Relaxed structures: Pd3Ag

Biaxial strain was applied to Pd3Ag in the (001) plane. Positive strain is tensile. The atoms and the rest of the lattice relaxed, so that the only stress is the imposed one.

Pd3Ag (Pm-3m), relaxed in optB88-vdW (VASP):
{"group": "Pm-3m", "cell": {"a": 3.979}, "sites": [["Ag", "1a", 0, 0, 0], ["Pd", "3c", 0, 0.5, 0.5]]}

Pd3Ag (Pm-3m), -0.75% biaxial strain in the (001) plane, relaxed in r2SCAN (our DFT code):
{"group": "P4/mmm", "cell": {"a": 3.922, "c": 3.994}, "sites": [["Ag", "1a", 0, 0, 0], ["Pd", "1c", 0.5, 0.5, 0], ["Pd", "2e", 0, 0.5, 0.5]]}

Pd3Ag (Pm-3m), -0.75% biaxial strain in the (001) plane, relaxed in PBEsol (our DFT code):
{"group": "P4/mmm", "cell": {"a": 3.886, "c": 3.957}, "sites": [["Ag", "1a", 0, 0, 0], ["Pd", "1c", 0.5, 0.5, 0], ["Pd", "2e", 0, 0.5, 0.5]]}

Pd3Ag (Pm-3m), -0.75% biaxial strain in the (001) plane, relaxed in HSE06 (our DFT code):
{"group": "P4/mmm", "cell": {"a": 3.929, "c": 4.006}, "sites": [["Ag", "1a", 0, 0, 0], ["Pd", "1c", 0.5, 0.5, 0], ["Pd", "2e", 0, 0.5, 0.5]]}

Pd3Ag (Pm-3m), -1.5% biaxial strain in the (001) plane, relaxed in r2SCAN (our DFT code):
{"group": "P4/mmm", "cell": {"a": 3.892, "c": 4.035}, "sites": [["Ag", "1a", 0, 0, 0], ["Pd", "1c", 0.5, 0.5, 0], ["Pd", "2e", 0, 0.5, 0.5]]}

Pd3Ag (Pm-3m), -1.5% biaxial strain in the (001) plane, relaxed in PBEsol (our DFT code):
{"group": "P4/mmm", "cell": {"a": 3.857, "c": 3.997}, "sites": [["Ag", "1a", 0, 0, 0], ["Pd", "1c", 0.5, 0.5, 0], ["Pd", "2e", 0, 0.5, 0.5]]}

Pd3Ag (Pm-3m), -1.5% biaxial strain in the (001) plane, relaxed in HSE06 (our DFT code):
{"group": "P4/mmm", "cell": {"a": 3.9, "c": 4.048}, "sites": [["Ag", "1a", 0, 0, 0], ["Pd", "1c", 0.5, 0.5, 0], ["Pd", "2e", 0, 0.5, 0.5]]}

Pd3Ag (Pm-3m), -2.25% biaxial strain in the (001) plane, relaxed in r2SCAN (our DFT code):
{"group": "P4/mmm", "cell": {"a": 3.863, "c": 4.076}, "sites": [["Ag", "1a", 0, 0, 0], ["Pd", "1c", 0.5, 0.5, 0], ["Pd", "2e", 0, 0.5, 0.5]]}

Pd3Ag (Pm-3m), -2.25% biaxial strain in the (001) plane, relaxed in PBEsol (our DFT code):
{"group": "P4/mmm", "cell": {"a": 3.827, "c": 4.036}, "sites": [["Ag", "1a", 0, 0, 0], ["Pd", "1c", 0.5, 0.5, 0], ["Pd", "2e", 0, 0.5, 0.5]]}

Pd3Ag (Pm-3m), -2.25% biaxial strain in the (001) plane, relaxed in optB88-vdW (VASP):
{"group": "P4/mmm", "cell": {"a": 3.89, "c": 4.105}, "sites": [["Ag", "1a", 0, 0, 0], ["Pd", "1c", 0.5, 0.5, 0], ["Pd", "2e", 0, 0.5, 0.5]]}

Pd3Ag (Pm-3m), -2.25% biaxial strain in the (001) plane, relaxed in HSE06 (our DFT code):
{"group": "P4/mmm", "cell": {"a": 3.87, "c": 4.088}, "sites": [["Ag", "1a", 0, 0, 0], ["Pd", "1c", 0.5, 0.5, 0], ["Pd", "2e", 0, 0.5, 0.5]]}

Pd3Ag (Pm-3m), -2.25% biaxial strain in the (001) plane, other dimensions held, relaxed in r2SCAN (our DFT code):
{"group": "P4/mmm", "cell": {"a": 3.863, "c": 3.951}, "sites": [["Ag", "1a", 0, 0, 0], ["Pd", "1c", 0.5, 0.5, 0], ["Pd", "2e", 0, 0.5, 0.5]]}

Pd3Ag (Pm-3m), -2.25% biaxial strain in the (001) plane, other dimensions held, relaxed in PBEsol (our DFT code):
{"group": "P4/mmm", "cell": {"a": 3.827, "c": 3.915}, "sites": [["Ag", "1a", 0, 0, 0], ["Pd", "1c", 0.5, 0.5, 0], ["Pd", "2e", 0, 0.5, 0.5]]}

Pd3Ag (Pm-3m), -2.25% biaxial strain in the (001) plane, other dimensions held, relaxed in HSE06 (our DFT code):
{"group": "P4/mmm", "cell": {"a": 3.87, "c": 3.959}, "sites": [["Ag", "1a", 0, 0, 0], ["Pd", "1c", 0.5, 0.5, 0], ["Pd", "2e", 0, 0.5, 0.5]]}
